Relaxed structures: HfNb5CN5

In HfNb5CN5 at 8 GPa, every Hf atom was replaced by Ti, Zr or Mo. Each began in the structure of HfNb5CN5, and the atoms and the lattice relaxed at 8 GPa within its symmetry.

TiNb5CN5 (P3m1), at 8 GPa, relaxed in r2SCAN (VASP):
{"group": "P3m1", "cell": {"a": 3.075, "c": 15.222}, "sites": [["C", "1a", 0, 0, 0.497], ["N", "1a", 0, 0, 0.0023], ["N", "1b", "1/3", "2/3", 0.1728], ["N", "1b", "1/3", "2/3", 0.6679], ["N", "1c", "2/3", "1/3", 0.3261], ["N", "1c", "2/3", "1/3", 0.8357], ["Nb", "1a", 0, 0, 0.7526], ["Nb", "1b", "1/3", "2/3", 0.4156], ["Nb", "1b", "1/3", "2/3", 0.9175], ["Nb", "1c", "2/3", "1/3", 0.0891], ["Nb", "1c", "2/3", "1/3", 0.5771], ["Ti", "1a", 0, 0, 0.2464]]}

TiNb5CN5 (P3m1), at 8 GPa, relaxed in PBEsol (VASP):
{"group": "P3m1", "cell": {"a": 3.054, "c": 15.088}, "sites": [["C", "1a", 0, 0, 0.497], ["N", "1a", 0, 0, 0.0027], ["N", "1b", "1/3", "2/3", 0.1724], ["N", "1b", "1/3", "2/3", 0.6678], ["N", "1c", "2/3", "1/3", 0.3259], ["N", "1c", "2/3", "1/3", 0.8357], ["Nb", "1a", 0, 0, 0.7518], ["Nb", "1b", "1/3", "2/3", 0.4143], ["Nb", "1b", "1/3", "2/3", 0.9182], ["Nb", "1c", "2/3", "1/3", 0.0887], ["Nb", "1c", "2/3", "1/3", 0.5786], ["Ti", "1a", 0, 0, 0.247]]}

ZrNb5CN5 (P3m1), at 8 GPa, relaxed in r2SCAN (VASP):
{"group": "P3m1", "cell": {"a": 3.127, "c": 15.269}, "sites": [["C", "1a", 0, 0, 0.5033], ["N", "1a", 0, 0, 0.9953], ["N", "1b", "1/3", "2/3", 0.1614], ["N", "1b", "1/3", "2/3", 0.6713], ["N", "1c", "2/3", "1/3", 0.3349], ["N", "1c", "2/3", "1/3", 0.8342], ["Nb", "1a", 0, 0, 0.7544], ["Nb", "1b", "1/3", "2/3", 0.4232], ["Nb", "1b", "1/3", "2/3", 0.9132], ["Nb", "1c", "2/3", "1/3", 0.0803], ["Nb", "1c", "2/3", "1/3", 0.5815], ["Zr", "1a", 0, 0, 0.247]]}

ZrNb5CN5 (P3m1), at 8 GPa, relaxed in PBEsol (VASP):
{"group": "P3m1", "cell": {"a": 3.104, "c": 15.151}, "sites": [["C", "1a", 0, 0, 0.5035], ["N", "1a", 0, 0, 0.9955], ["N", "1b", "1/3", "2/3", 0.1607], ["N", "1b", "1/3", "2/3", 0.671], ["N", "1c", "2/3", "1/3", 0.3357], ["N", "1c", "2/3", "1/3", 0.8341], ["Nb", "1a", 0, 0, 0.7534], ["Nb", "1b", "1/3", "2/3", 0.4221], ["Nb", "1b", "1/3", "2/3", 0.9139], ["Nb", "1c", "2/3", "1/3", 0.0797], ["Nb", "1c", "2/3", "1/3", 0.583], ["Zr", "1a", 0, 0, 0.2474]]}

MoNb5CN5 (P3m1), at 8 GPa, relaxed in r2SCAN (VASP):
{"group": "P3m1", "cell": {"a": 3.093, "c": 15.182}, "sites": [["C", "1a", 0, 0, 0.4977], ["Mo", "1a", 0, 0, 0.2471], ["N", "1a", 0, 0, 0.0027], ["N", "1b", "1/3", "2/3", 0.1648], ["N", "1b", "1/3", "2/3", 0.6684], ["N", "1c", "2/3", "1/3", 0.3287], ["N", "1c", "2/3", "1/3", 0.8368], ["Nb", "1a", 0, 0, 0.7533], ["Nb", "1b", "1/3", "2/3", 0.4181], ["Nb", "1b", "1/3", "2/3", 0.9197], ["Nb", "1c", "2/3", "1/3", 0.0843], ["Nb", "1c", "2/3", "1/3", 0.5784]]}

MoNb5CN5 (P3m1), at 8 GPa, relaxed in PBEsol (VASP):
{"group": "P3m1", "cell": {"a": 3.074, "c": 15.035}, "sites": [["C", "1a", 0, 0, 0.4975], ["Mo", "1a", 0, 0, 0.2475], ["N", "1a", 0, 0, 0.0029], ["N", "1b", "1/3", "2/3", 0.1659], ["N", "1b", "1/3", "2/3", 0.6681], ["N", "1c", "2/3", "1/3", 0.3281], ["N", "1c", "2/3", "1/3", 0.8366], ["Nb", "1a", 0, 0, 0.7527], ["Nb", "1b", "1/3", "2/3", 0.4167], ["Nb", "1b", "1/3", "2/3", 0.9199], ["Nb", "1c", "2/3", "1/3", 0.0846], ["Nb", "1c", "2/3", "1/3", 0.5796]]}
